Relaxed structures from a DFT study of P on O's site in HfO2 (Pca21)

They can include metastable forms and reference structures, such as a clean host or a free molecule. Learned potentials proposed many of the starting structures, and made any amorphous part.

A periodic cell (Hf32O63P, charge +3), relaxed in HSE06:
96
Lattice="10.4923 0 0 5.2462 -10.0601 0 5.2462 0 -10.1175" pbc="T T T"
Hf 15.868 -3.898 -10.103
O 6.557 -0.291 -8.984
O 14.645 -9.971 -8.932
O 11.82 -5.225 -8.891
O 9.138 -4.632 -8.888
O 11.956 -0.165 -8.858
O 19.79 -9.809 -8.85
O 17.114 -5.231 -8.834
O 14.466 -4.98 -8.84
O 16.391 -7.875 -8.317
O 8.665 -7.148 -8.322
O 5.869 -2.902 -8.277
O 11.165 -2.9 -8.336
O 13.795 -2.178 -8.328
O 13.447 -7.324 -8.181
O 8.456 -1.957 -8.156
Hf 13.116 -9.522 -7.679
Hf 18.198 -8.848 -7.592
Hf 12.927 -3.864 -7.586
Hf 7.61 -3.76 -7.585
Hf 5.014 -1.186 -7.596
P 11.937 -7.501 -7.533
Hf 15.618 -6.175 -7.516
Hf 10.103 -5.858 -7.539
Hf 10.445 -1.226 -7.546
O 9.094 -9.852 -6.339
O 14.433 -9.931 -6.254
O 6.439 -5.189 -6.322
O 11.683 -5.133 -6.292
O 14.317 -4.822 -6.316
O 9.009 -4.748 -6.264
O 6.498 -0.265 -6.343
O 11.752 -0.152 -6.336
O 12.375 -7.815 -5.977
O 7.143 -7.85 -5.799
O 9.784 -7.181 -5.81
O 15.007 -7.192 -5.765
O 12.394 -2.811 -5.826
O 4.527 -2.149 -5.775
O 7.145 -2.867 -5.731
O 9.817 -2.179 -5.747
Hf 10.596 -8.918 -5.059
Hf 13.277 -1.167 -5.06
Hf 15.922 -8.88 -5.039
Hf 8.029 -6.207 -5.012
Hf 13.33 -6.116 -4.996
Hf 5.408 -3.824 -5.036
Hf 10.677 -3.825 -4.985
Hf 8.067 -1.228 -5.001
O 9.272 -9.86 -3.809
O 14.517 -9.873 -3.777
O 6.643 -5.226 -3.797
O 11.925 -5.204 -3.761
O 9.297 -4.864 -3.771
O 14.524 -4.837 -3.784
O 6.644 -0.173 -3.831
O 11.901 -0.179 -3.816
O 11.225 -7.873 -3.335
O 13.836 -7.214 -3.284
O 5.963 -7.91 -3.217
O 8.578 -7.204 -3.227
O 5.962 -2.865 -3.234
O 11.233 -2.86 -3.223
O 3.329 -2.161 -3.24
O 8.594 -2.193 -3.24
Hf 12.946 -8.895 -2.557
Hf 7.712 -8.902 -2.527
Hf 5.078 -6.23 -2.523
Hf 10.343 -6.216 -2.519
Hf 7.705 -3.879 -2.542
Hf 12.964 -3.853 -2.496
Hf 5.086 -1.171 -2.549
Hf 10.329 -1.192 -2.548
O 9.101 -9.878 -1.293
O 14.345 -9.885 -1.284
O 6.492 -5.254 -1.292
O 11.7 -5.23 -1.25
O 3.859 -4.881 -1.273
O 9.09 -4.836 -1.264
O 1.244 -0.232 -1.331
O 6.486 -0.203 -1.291
O 12.404 -7.875 -0.759
O 4.546 -7.22 -0.694
O 9.736 -7.216 -0.695
O 1.916 -2.918 -0.668
O 7.158 -2.879 -0.728
O 4.528 -2.193 -0.748
O 9.799 -2.168 -0.71
O 7.118 -7.94 -0.632
Hf 5.357 -9.003 -0.137
Hf 7.995 -6.183 -0.08
Hf 5.421 -3.869 -0.056
Hf 2.812 -1.232 -0.093
Hf 10.702 -8.891 -0.035
Hf 13.262 -6.185 -0.009
Hf 8.032 -1.196 -0.018

A periodic cell (Hf32O63P, charge +2, net moment 1 μB), relaxed in HSE06:
96
Lattice="10.4923 0 0 5.2462 -10.0601 0 5.2462 0 -10.1175" pbc="T T T"
O 19.775 -9.795 -8.869
O 9.213 -4.834 -8.86
O 11.886 -0.244 -8.858
O 6.656 -0.07 -8.898
O 14.56 -9.882 -8.838
O 17.153 -5.261 -8.845
O 11.899 -5.235 -8.811
O 14.523 -4.847 -8.846
O 16.494 -7.872 -8.313
O 13.742 -7.24 -8.309
O 11.171 -2.933 -8.268
O 5.933 -2.843 -8.322
O 8.55 -2.14 -8.276
O 13.823 -2.119 -8.324
O 8.854 -7.373 -8.173
P 10.337 -8.211 -8.119
Hf 15.553 -6.199 -7.575
Hf 7.638 -3.826 -7.597
Hf 13 -3.811 -7.571
Hf 5.093 -1.158 -7.57
Hf 10.322 -1.226 -7.577
Hf 13.058 -8.978 -7.529
Hf 18.056 -8.986 -7.52
Hf 10.351 -5.819 -7.439
O 9.049 -9.899 -6.309
O 14.355 -9.889 -6.313
O 6.458 -5.227 -6.331
O 14.341 -4.846 -6.32
O 9.068 -4.723 -6.293
O 6.524 -0.252 -6.321
O 11.675 -0.183 -6.322
O 11.767 -5.115 -6.244
O 7.169 -7.892 -5.754
O 12.434 -7.884 -5.815
O 15.036 -7.21 -5.79
O 7.16 -2.878 -5.773
O 12.42 -2.812 -5.783
O 4.553 -2.18 -5.808
O 9.832 -7.033 -5.652
O 9.806 -2.14 -5.731
Hf 10.671 -8.835 -5.14
Hf 15.901 -8.879 -5.016
Hf 8.041 -6.193 -5.031
Hf 13.301 -6.2 -5.033
Hf 5.424 -3.855 -5.049
Hf 10.684 -3.787 -4.966
Hf 8.025 -1.199 -5.037
Hf 13.309 -1.18 -5.028
O 14.507 -9.874 -3.807
O 9.304 -9.843 -3.81
O 6.648 -5.228 -3.781
O 11.92 -5.205 -3.763
O 9.275 -4.817 -3.772
O 14.531 -4.835 -3.79
O 6.643 -0.173 -3.812
O 11.906 -0.186 -3.827
O 11.209 -7.876 -3.282
O 13.84 -7.203 -3.27
O 5.942 -7.936 -3.187
O 8.562 -7.176 -3.225
O 5.969 -2.857 -3.245
O 11.237 -2.857 -3.211
O 3.356 -2.158 -3.241
O 8.581 -2.189 -3.24
Hf 7.764 -8.908 -2.572
Hf 12.923 -8.875 -2.562
Hf 10.313 -1.192 -2.571
Hf 5.088 -6.199 -2.536
Hf 10.326 -6.207 -2.541
Hf 7.703 -3.876 -2.521
Hf 12.982 -3.847 -2.513
Hf 5.103 -1.155 -2.543
O 9.118 -9.859 -1.262
O 14.336 -9.904 -1.323
O 11.739 -5.241 -1.261
O 3.86 -4.84 -1.268
O 9.103 -4.837 -1.253
O 1.303 -0.295 -1.349
O 6.486 -0.189 -1.272
O 6.471 -5.229 -1.244
O 7.162 -7.9 -0.75
O 4.498 -7.201 -0.77
O 12.425 -7.895 -0.713
O 9.794 -7.199 -0.711
O 1.95 -2.899 -0.673
O 7.164 -2.872 -0.7
O 4.556 -2.166 -0.709
O 9.802 -2.162 -0.724
Hf 5.435 -8.93 -0.32
Hf 13.266 -6.168 -0.066
Hf 10.674 -8.893 -0.012
Hf 8.047 -6.215 -0.002
Hf 5.421 -3.856 -0.008
Hf 10.664 -3.861 -0.013
Hf 2.815 -1.175 -0.004
Hf 8.036 -1.199 -0.035

A periodic cell (Hf32O63P, charge +1), relaxed in HSE06:
96
Lattice="10.4923 0 0 5.2462 -10.0601 0 5.2462 0 -10.1175" pbc="T T T"
Hf 13.274 -6.22 -10.111
Hf 18.494 -6.192 -10.113
O 17.068 -5.213 -8.878
O 9.196 -4.72 -8.88
O 6.704 -0.285 -8.931
O 12.069 -0.097 -8.885
O 14.622 -9.938 -8.849
O 11.834 -5.239 -8.836
O 14.46 -4.83 -8.85
O 9.566 -9.386 -8.659
O 11.246 -2.831 -8.378
O 16.385 -7.895 -8.277
O 13.716 -7.255 -8.302
O 5.911 -2.873 -8.291
O 8.58 -2.153 -8.255
O 13.855 -2.041 -8.338
O 8.415 -7.001 -8.205
P 10.715 -8.281 -7.97
Hf 13.08 -9.059 -7.585
Hf 15.523 -6.196 -7.579
Hf 7.626 -3.827 -7.597
Hf 12.954 -3.818 -7.599
Hf 18.149 -8.784 -7.525
Hf 10.193 -5.922 -7.519
Hf 5.142 -1.172 -7.549
Hf 10.373 -1.219 -7.543
O 9.084 -9.878 -6.321
O 14.387 -9.907 -6.273
O 6.429 -5.23 -6.339
O 11.703 -5.156 -6.322
O 14.301 -4.843 -6.33
O 9.037 -4.743 -6.288
O 6.579 -0.333 -6.292
O 11.713 -0.148 -6.347
O 12.48 -7.931 -5.78
O 15.047 -7.194 -5.767
O 12.401 -2.814 -5.83
O 4.553 -2.181 -5.806
O 7.162 -7.892 -5.699
O 7.168 -2.907 -5.74
O 9.817 -2.168 -5.747
O 9.797 -7.051 -5.603
Hf 10.704 -8.841 -5.152
Hf 13.28 -6.221 -5.06
Hf 5.405 -3.868 -5.055
Hf 13.298 -1.159 -5.076
Hf 15.897 -8.894 -5.023
Hf 8.027 -6.184 -5.026
Hf 10.678 -3.846 -5.01
Hf 8.045 -1.219 -5.02
O 14.517 -9.888 -3.754
O 9.295 -9.846 -3.83
O 6.619 -5.244 -3.788
O 11.908 -5.218 -3.797
O 9.265 -4.819 -3.773
O 14.512 -4.847 -3.797
O 6.649 -0.181 -3.804
O 11.903 -0.202 -3.844
O 11.206 -7.893 -3.265
O 13.823 -7.215 -3.264
O 5.959 -2.869 -3.257
O 3.336 -2.166 -3.272
O 5.929 -7.953 -3.167
O 8.541 -7.163 -3.194
O 11.222 -2.87 -3.239
O 8.574 -2.193 -3.208
Hf 7.762 -8.92 -2.589
Hf 5.087 -1.161 -2.572
Hf 12.93 -8.89 -2.538
Hf 5.059 -6.219 -2.538
Hf 10.318 -6.224 -2.534
Hf 7.693 -3.902 -2.547
Hf 12.968 -3.864 -2.527
Hf 10.324 -1.212 -2.543
O 1.297 -0.265 -1.364
O 9.12 -9.867 -1.273
O 6.467 -5.252 -1.266
O 11.712 -5.23 -1.283
O 3.848 -4.86 -1.272
O 9.085 -4.844 -1.254
O 6.47 -0.217 -1.278
O 14.33 -9.9 -1.212
O 7.203 -7.913 -0.756
O 4.566 -2.199 -0.762
O 12.411 -7.886 -0.726
O 4.517 -7.209 -0.734
O 9.8 -7.19 -0.688
O 1.932 -2.9 -0.696
O 7.164 -2.905 -0.742
O 9.801 -2.161 -0.71
Hf 5.497 -8.906 -0.277
Hf 7.989 -1.262 -0.062
Hf 10.697 -8.888 -0.001
Hf 5.406 -3.886 -0.04
Hf 10.65 -3.883 -0.017
Hf 2.847 -1.222 -0.025

A periodic cell (Hf32O63P, net moment 1 μB), relaxed in HSE06:
96
Lattice="10.4923 0 0 5.2462 -10.0601 0 5.2462 0 -10.1175" pbc="T T T"
Hf 13.259 -6.242 -10.096
Hf 18.512 -6.206 -10.108
O 14.574 -9.919 -8.868
O 19.749 -9.86 -8.926
O 17.086 -5.223 -8.858
O 9.173 -4.702 -8.883
O 6.683 -0.263 -8.919
O 11.912 -0.195 -8.868
O 11.856 -5.214 -8.83
O 14.483 -4.864 -8.84
O 16.412 -7.911 -8.297
O 13.756 -7.258 -8.284
O 5.904 -2.859 -8.301
O 11.187 -2.897 -8.296
O 13.819 -2.152 -8.313
O 8.483 -7.074 -8.235
O 8.563 -2.129 -8.246
P 10.912 -8.042 -7.996
Hf 13.104 -9.061 -7.562
Hf 18.186 -8.855 -7.603
Hf 15.549 -6.211 -7.576
Hf 7.609 -3.805 -7.592
Hf 12.967 -3.837 -7.574
Hf 10.376 -1.207 -7.573
Hf 5.098 -1.117 -7.616
Hf 10.208 -5.825 -7.5
O 9.115 -9.85 -6.36
O 11.758 -0.176 -6.351
O 14.431 -9.911 -6.294
O 6.43 -5.218 -6.325
O 11.707 -5.159 -6.279
O 14.316 -4.85 -6.316
O 9.007 -4.719 -6.253
O 6.573 -0.311 -6.327
O 7.193 -7.897 -5.759
O 15.067 -7.194 -5.761
O 12.42 -2.833 -5.774
O 4.553 -2.16 -5.804
O 7.156 -2.886 -5.737
O 9.827 -2.157 -5.734
O 12.55 -7.984 -5.649
O 9.805 -7.041 -5.593
Hf 10.713 -8.822 -5.163
Hf 15.938 -8.894 -5.054
Hf 13.321 -1.153 -5.082
Hf 8.021 -6.196 -5.02
Hf 13.295 -6.219 -5.033
Hf 5.405 -3.846 -5.048
Hf 10.68 -3.823 -4.979
Hf 8.049 -1.202 -5.041
O 14.518 -9.871 -3.806
O 9.29 -9.836 -3.84
O 6.635 -5.22 -3.775
O 11.916 -5.219 -3.771
O 9.273 -4.819 -3.75
O 14.524 -4.843 -3.785
O 6.641 -0.192 -3.815
O 11.905 -0.2 -3.833
O 3.335 -2.16 -3.256
O 5.945 -7.925 -3.224
O 11.184 -7.896 -3.245
O 8.53 -7.165 -3.181
O 13.824 -7.19 -3.229
O 5.951 -2.863 -3.233
O 11.22 -2.872 -3.209
O 8.573 -2.189 -3.234
Hf 7.73 -8.91 -2.563
Hf 12.923 -8.885 -2.57
Hf 10.313 -1.188 -2.561
Hf 5.085 -1.148 -2.569
Hf 5.072 -6.218 -2.523
Hf 10.311 -6.218 -2.524
Hf 7.696 -3.877 -2.515
Hf 12.97 -3.863 -2.509
O 9.106 -9.869 -1.281
O 14.324 -9.901 -1.324
O 11.704 -5.235 -1.262
O 3.854 -4.859 -1.262
O 1.267 -0.266 -1.341
O 6.473 -0.201 -1.284
O 6.464 -5.247 -1.249
O 9.073 -4.854 -1.235
O 7.152 -7.93 -0.732
O 12.412 -7.905 -0.713
O 4.509 -7.227 -0.743
O 9.778 -7.203 -0.691
O 1.935 -2.907 -0.68
O 7.17 -2.882 -0.704
O 4.56 -2.177 -0.738
O 9.799 -2.167 -0.727
Hf 5.408 -8.957 -0.19
Hf 10.677 -8.898 -0.016
Hf 5.424 -3.855 -0.028
Hf 10.637 -3.881 -0.003
Hf 2.819 -1.209 -0.022
Hf 8.039 -1.181 -0.017

A periodic cell (Hf32O63P, charge -1), relaxed in HSE06:
96
Lattice="10.4923 0 0 5.2462 -10.0601 0 5.2462 0 -10.1175" pbc="T T T"
Hf 13.262 -6.239 -10.095
Hf 18.505 -6.195 -10.107
Hf 15.878 -3.859 -10.115
O 19.685 -9.934 -8.975
O 14.569 -9.909 -8.879
O 17.082 -5.192 -8.869
O 9.195 -4.718 -8.883
O 6.699 -0.265 -8.924
O 11.902 -0.193 -8.872
O 11.869 -5.212 -8.838
O 14.494 -4.853 -8.846
O 16.427 -7.919 -8.297
O 13.832 -7.233 -8.302
O 11.197 -2.885 -8.305
O 5.921 -2.835 -8.297
O 13.827 -2.177 -8.323
O 8.579 -2.137 -8.265
O 8.402 -7.016 -8.243
P 10.874 -8.149 -7.895
Hf 13.11 -8.986 -7.571
Hf 18.238 -8.845 -7.618
Hf 15.574 -6.205 -7.589
Hf 7.632 -3.805 -7.595
Hf 12.972 -3.84 -7.585
Hf 10.378 -1.191 -7.587
Hf 5.104 -1.07 -7.622
Hf 10.236 -5.907 -7.514
O 11.762 -0.176 -6.357
O 9.079 -9.899 -6.342
O 14.441 -9.904 -6.302
O 6.449 -5.217 -6.327
O 11.719 -5.179 -6.285
O 14.331 -4.85 -6.324
O 9.034 -4.738 -6.273
O 6.595 -0.339 -6.318
O 7.213 -7.9 -5.763
O 15.078 -7.191 -5.769
O 12.422 -2.849 -5.777
O 4.559 -2.164 -5.795
O 7.181 -2.901 -5.73
O 9.831 -2.162 -5.748
O 12.577 -7.998 -5.599
O 9.818 -7.023 -5.542
Hf 10.713 -8.829 -5.192
Hf 15.947 -8.895 -5.071
Hf 5.413 -3.841 -5.057
Hf 8.058 -1.192 -5.054
Hf 13.311 -1.168 -5.079
Hf 8.026 -6.19 -5.024
Hf 13.303 -6.214 -5.035
Hf 10.678 -3.837 -5.003
O 14.521 -9.863 -3.816
O 9.285 -9.832 -3.844
O 6.636 -5.218 -3.775
O 11.916 -5.218 -3.776
O 9.271 -4.808 -3.754
O 14.527 -4.839 -3.792
O 6.638 -0.195 -3.818
O 11.902 -0.196 -3.832
O 5.943 -7.913 -3.238
O 11.18 -7.898 -3.236
O 8.518 -7.155 -3.169
O 13.824 -7.177 -3.213
O 5.947 -2.86 -3.237
O 11.215 -2.863 -3.228
O 3.332 -2.159 -3.248
O 8.569 -2.178 -3.231
Hf 7.717 -8.901 -2.557
Hf 12.921 -8.881 -2.581
Hf 10.312 -1.173 -2.56
Hf 5.081 -1.141 -2.578
Hf 5.074 -6.214 -2.519
Hf 10.306 -6.219 -2.532
Hf 7.694 -3.87 -2.517
Hf 12.96 -3.859 -2.515
O 9.103 -9.864 -1.289
O 14.32 -9.888 -1.334
O 6.457 -5.247 -1.252
O 11.692 -5.221 -1.267
O 3.847 -4.848 -1.269
O 1.255 -0.249 -1.331
O 6.469 -0.197 -1.289
O 9.065 -4.854 -1.238
O 7.151 -7.924 -0.725
O 12.416 -7.899 -0.717
O 4.519 -7.21 -0.715
O 9.784 -7.2 -0.699
O 1.932 -2.895 -0.693
O 7.166 -2.899 -0.712
O 4.566 -2.172 -0.741
O 9.791 -2.166 -0.745
Hf 5.393 -8.943 -0.127
Hf 10.683 -8.891 -0.013
Hf 5.42 -3.855 -0.023
Hf 2.819 -1.198 -0.027
Hf 8.025 -1.182 -0.03

A periodic cell (Hf32O63P, charge +7), relaxed in DD-RSH-CAM:
96
Lattice="10.4923 0 0 5.2462 -10.0601 0 5.2462 0 -10.1175" pbc="T T T"
Hf 10.657 -3.864 -10.085
Hf 15.932 -3.848 -10.115
Hf 13.282 -1.254 -10.076
O 14.557 -4.801 -8.856
O 14.395 -9.887 -8.813
O 11.916 -5.232 -8.843
O 17.219 -5.239 -8.801
O 9.276 -5.027 -8.846
O 11.833 -0.224 -8.831
O 10.23 -10.057 -8.744
O 16.427 -7.77 -8.469
O 8.61 -2.283 -8.497
O 8.925 -8.047 -8.436
O 13.848 -7.125 -8.397
O 6.065 -2.861 -8.448
O 11.283 -7.984 -8.286
O 11.191 -2.879 -8.339
O 13.896 -2.172 -8.311
Hf 10.454 -6.083 -7.592
Hf 15.56 -6.121 -7.604
Hf 7.727 -3.857 -7.564
Hf 12.938 -3.821 -7.59
P 10.059 -8.901 -7.532
Hf 10.196 -1.258 -7.547
Hf 17.729 -8.908 -7.439
Hf 5.131 -1.554 -7.301
Hf 13.237 -8.598 -7.211
O 8.954 -9.874 -6.79
O 11.268 -9.732 -6.662
O 9.881 -7.714 -6.352
O 11.683 -5.196 -6.296
O 6.424 -5.08 -6.273
O 9.053 -5.12 -6.331
O 14.32 -4.875 -6.298
O 11.45 -0.136 -6.179
O 8.859 -0.039 -6.192
O 14.802 -7.472 -6.083
O 6.825 -2.502 -6.08
O 12.263 -2.82 -5.919
O 9.516 -2.47 -5.948
O 17.453 -7.744 -5.82
O 12.327 -7.751 -5.617
O 4.294 -2.227 -5.637
Hf 7.909 -6.172 -4.991
Hf 13.319 -6.149 -4.979
Hf 10.653 -3.868 -5.034
Hf 5.387 -3.828 -4.987
Hf 15.807 -8.806 -4.819
Hf 8.059 -1.363 -4.845
Hf 13.045 -1.394 -4.753
Hf 10.643 -8.692 -4.691
O 9.294 -10.011 -3.9
O 6.704 -0.08 -3.893
O 11.921 -5.175 -3.76
O 6.685 -5.142 -3.762
O 9.276 -4.897 -3.782
O 14.567 -4.848 -3.751
O 8.957 -7.439 -3.68
O 14.593 -9.987 -3.639
O 11.941 -0.051 -3.628
O 11.454 -2.625 -3.528
O 14.09 -7.346 -3.436
O 6.223 -2.702 -3.434
O 6.187 -7.716 -3.29
O 3.462 -2.251 -3.16
O 8.824 -2.31 -3.244
O 11.41 -7.802 -3.094
Hf 5.18 -1.17 -2.58
Hf 7.844 -8.823 -2.508
Hf 5.135 -6.155 -2.491
Hf 10.362 -6.163 -2.487
Hf 7.764 -3.856 -2.455
Hf 12.991 -3.877 -2.483
Hf 13.071 -8.895 -2.449
Hf 10.451 -1.207 -2.379
O 9.196 -9.892 -1.323
O 9.142 -4.865 -1.266
O 6.551 -0.206 -1.307
O 6.483 -5.16 -1.246
O 11.751 -5.233 -1.235
O 3.836 -4.835 -1.238
O 14.402 -9.875 -1.108
O 1.338 -0.162 -1.079
O 9.698 -7.285 -0.882
O 12.335 -2.794 -0.869
O 7.135 -7.787 -0.819
O 4.469 -7.173 -0.83
O 4.59 -2.202 -0.812
O 12.419 -7.899 -0.712
O 7.154 -2.843 -0.723
O 9.743 -2.233 -0.746
Hf 5.44 -8.76 -0.166
Hf 10.67 -8.909 -0.053
Hf 13.232 -6.191 -0.058
Hf 2.964 -1.26 -0.11
Hf 8.083 -6.175 -0.009

A periodic cell (Hf32O63P, charge +6, net moment 1 μB), relaxed in DD-RSH-CAM:
96
Lattice="10.4923 0 0 5.2462 -10.0601 0 5.2462 0 -10.1175" pbc="T T T"
Hf 13.35 -6.191 -10.104
Hf 10.666 -3.841 -10.078
Hf 13.324 -1.219 -10.074
O 14.558 -4.811 -8.86
O 9.899 -9.971 -8.752
O 14.54 -9.885 -8.829
O 11.924 -5.231 -8.838
O 17.226 -5.233 -8.805
O 9.286 -5.003 -8.844
O 11.891 -0.213 -8.839
O 16.396 -7.729 -8.5
O 6.057 -2.859 -8.458
O 8.612 -2.29 -8.485
O 11.109 -7.958 -8.308
O 8.745 -7.882 -8.294
O 13.798 -7.149 -8.342
O 11.189 -2.883 -8.33
O 13.899 -2.185 -8.321
Hf 10.45 -6.054 -7.583
Hf 15.539 -6.118 -7.584
Hf 7.721 -3.86 -7.575
Hf 12.938 -3.821 -7.592
P 9.873 -8.831 -7.511
Hf 13.051 -8.802 -7.477
Hf 10.179 -1.268 -7.522
Hf 17.594 -8.884 -7.391
Hf 5.113 -1.52 -7.366
O 8.809 -9.81 -6.707
O 11.106 -9.702 -6.707
O 9.848 -7.656 -6.292
O 11.701 -5.19 -6.285
O 6.43 -5.093 -6.274
O 9.066 -5.073 -6.328
O 14.308 -4.831 -6.295
O 8.645 -0.136 -6.332
O 11.264 -0.053 -6.182
O 6.831 -2.539 -6.087
O 14.935 -7.32 -5.973
O 12.271 -2.768 -5.935
O 9.549 -2.459 -5.903
O 12.381 -7.823 -5.723
O 17.488 -7.752 -5.718
O 4.336 -2.195 -5.675
Hf 7.96 -6.163 -4.993
Hf 13.346 -6.221 -5.033
Hf 10.692 -3.865 -5.019
Hf 5.386 -3.836 -4.996
Hf 8.044 -1.389 -4.871
Hf 13.1 -1.369 -4.77
Hf 10.685 -8.684 -4.712
Hf 15.794 -8.681 -4.723
O 9.33 -10.002 -3.876
O 6.709 -0.094 -3.903
O 6.712 -5.155 -3.758
O 11.96 -5.186 -3.759
O 9.315 -4.898 -3.777
O 14.591 -10.021 -3.716
O 8.991 -7.434 -3.653
O 14.588 -4.886 -3.746
O 11.971 -0.036 -3.676
O 14.17 -7.419 -3.463
O 11.48 -2.647 -3.51
O 6.226 -2.717 -3.43
O 6.224 -7.724 -3.167
O 3.491 -2.278 -3.209
O 8.824 -2.322 -3.233
O 11.482 -7.772 -3.146
Hf 5.186 -1.192 -2.561
Hf 13.089 -8.929 -2.481
Hf 7.886 -8.841 -2.514
Hf 10.397 -6.168 -2.486
Hf 13.021 -3.9 -2.479
Hf 5.148 -6.15 -2.446
Hf 7.78 -3.861 -2.442
Hf 10.452 -1.22 -2.43
O 9.212 -9.901 -1.308
O 9.164 -4.873 -1.264
O 6.579 -0.22 -1.321
O 14.443 -9.887 -1.173
O 11.781 -5.255 -1.228
O 6.507 -5.167 -1.229
O 3.853 -4.876 -1.227
O 1.355 -0.203 -1.167
O 9.741 -7.288 -0.877
O 12.378 -2.819 -0.852
O 7.21 -7.835 -0.761
O 4.53 -7.206 -0.77
O 4.584 -2.204 -0.807
O 12.459 -7.922 -0.741
O 7.179 -2.834 -0.711
O 9.784 -2.225 -0.748
Hf 5.516 -8.837 -0.161
Hf 10.7 -8.928 -0.061
Hf 2.914 -1.214 -0.062
Hf 13.261 -6.241 -0.015
Hf 10.713 -3.861 -0.011

A periodic cell (Hf32O63P, charge +5), relaxed in DD-RSH-CAM:
96
Lattice="10.4923 0 0 5.2462 -10.0601 0 5.2462 0 -10.1175" pbc="T T T"
O 11.857 -5.262 -8.854
O 9.234 -4.84 -8.866
O 14.522 -4.773 -8.874
O 14.55 -9.875 -8.781
O 17.155 -5.221 -8.846
O 12.033 -0.145 -8.849
O 9.876 -9.805 -8.647
O 6.009 -2.85 -8.457
O 11.439 -7.971 -8.444
O 13.925 -7.1 -8.429
O 11.229 -2.86 -8.366
O 8.612 -2.177 -8.385
O 16.468 -7.847 -8.345
O 8.715 -7.324 -8.315
O 13.855 -2.176 -8.314
Hf 10.251 -6.06 -7.566
Hf 15.599 -6.119 -7.639
Hf 12.91 -3.901 -7.586
Hf 7.69 -3.813 -7.622
P 10.671 -8.986 -7.51
Hf 18.054 -8.839 -7.458
Hf 10.333 -1.252 -7.519
Hf 13.489 -8.627 -7.288
Hf 5.02 -1.604 -7.324
O 6.551 -0.045 -7.306
O 9.051 -4.791 -6.361
O 6.47 -5.167 -6.305
O 11.7 -5.215 -6.33
O 14.328 -4.937 -6.325
O 3.697 -0.043 -6.347
O 11.602 -0.154 -6.247
O 14.327 -10.023 -6.144
O 14.844 -7.466 -6.057
O 6.904 -2.603 -6.014
O 12.317 -2.851 -5.851
O 12.3 -7.906 -5.775
O 9.747 -7.01 -5.755
O 9.698 -2.297 -5.819
O 7.068 -7.848 -5.739
O 4.375 -2.344 -5.635
Hf 8.016 -6.16 -5.057
Hf 13.243 -6.216 -5.035
Hf 5.41 -3.939 -4.991
Hf 10.662 -3.89 -5.03
Hf 13.17 -1.236 -4.983
Hf 15.871 -8.915 -4.909
Hf 8.083 -1.315 -4.904
Hf 10.449 -8.625 -4.829
O 6.606 -0.127 -4.025
O 9.242 -9.922 -3.793
O 6.64 -5.244 -3.77
O 11.898 -5.239 -3.796
O 9.236 -4.868 -3.791
O 14.51 -4.889 -3.802
O 14.54 -9.959 -3.659
O 11.897 -0.189 -3.687
O 8.745 -7.363 -3.427
O 13.927 -7.302 -3.387
O 11.236 -2.858 -3.288
O 6.065 -2.829 -3.346
O 5.995 -7.905 -3.181
O 11.294 -7.848 -3.185
O 3.35 -2.194 -3.204
O 8.646 -2.234 -3.21
Hf 5.107 -1.187 -2.603
Hf 7.775 -8.895 -2.505
Hf 12.98 -8.922 -2.537
Hf 5.077 -6.196 -2.532
Hf 10.337 -6.179 -2.501
Hf 7.706 -3.901 -2.502
Hf 12.964 -3.873 -2.519
Hf 10.389 -1.239 -2.43
O 9.167 -9.887 -1.26
O 6.467 -5.212 -1.273
O 11.732 -5.24 -1.264
O 3.839 -4.865 -1.269
O 9.109 -4.866 -1.285
O 6.512 -0.228 -1.346
O 14.359 -9.872 -1.139
O 1.294 -0.225 -1.077
O 7.16 -7.834 -0.801
O 4.498 -7.168 -0.792
O 9.777 -7.233 -0.779
O 1.921 -2.857 -0.771
O 4.578 -2.208 -0.795
O 12.432 -7.908 -0.75
O 7.149 -2.891 -0.739
O 9.756 -2.208 -0.722
Hf 5.422 -8.777 -0.239
Hf 2.973 -1.279 -0.066
Hf 10.715 -8.889 -0.019
Hf 8.068 -6.18 -0.029
Hf 13.255 -6.222 0
Hf 5.413 -3.903 -0.01
Hf 10.677 -3.87 -0.046
Hf 8 -1.277 -0.019
